Relaxed structures: In2PAs

A uniaxial stress strained In2PAs along [100]. Positive strain is tensile. Indices refer to the conventional cell of the ordered crystal (P-4m2). On the cubic axes of the simpler crystal in which P and As aren't told apart, [100] is of the type <110>. The atoms and the rest of the lattice relaxed, so that the only stress is the imposed one.

In2PAs (P-4m2), +1% uniaxial strain along [100], relaxed in PBE (GPAW):
{"group": "Pmm2", "cell": {"a": 4.284, "b": 4.327, "c": 6.029}, "sites": [["As", "1d", 0.5, 0.5, 0.9991], ["In", "1b", 0, 0.5, 0.2593], ["In", "1c", 0.5, 0, 0.7424], ["P", "1a", 0, 0, 0.4992]]}

In2PAs (P-4m2), +2% uniaxial strain along [100], relaxed in PBE (GPAW):
{"group": "Pmm2", "cell": {"a": 4.285, "b": 4.37, "c": 5.995}, "sites": [["As", "1d", 0.5, 0.5, 0.9984], ["In", "1b", 0, 0.5, 0.2601], ["In", "1c", 0.5, 0, 0.7431], ["P", "1a", 0, 0, 0.4985]]}

In2PAs (P-4m2), +3% uniaxial strain along [100], relaxed in PBE (GPAW):
{"group": "Pmm2", "cell": {"a": 4.286, "b": 4.412, "c": 5.96}, "sites": [["As", "1d", 0.5, 0.5, 0.9976], ["In", "1b", 0, 0.5, 0.2608], ["In", "1c", 0.5, 0, 0.7438], ["P", "1a", 0, 0, 0.4978]]}

In2PAs (P-4m2), +3% uniaxial strain along [100], other dimensions held, relaxed in PBE (GPAW):
{"group": "Pmm2", "cell": {"a": 4.284, "b": 4.412, "c": 6.063}, "sites": [["As", "1d", 0.5, 0.5, 0.9976], ["In", "1b", 0, 0.5, 0.2607], ["In", "1c", 0.5, 0, 0.7438], ["P", "1a", 0, 0, 0.4979]]}
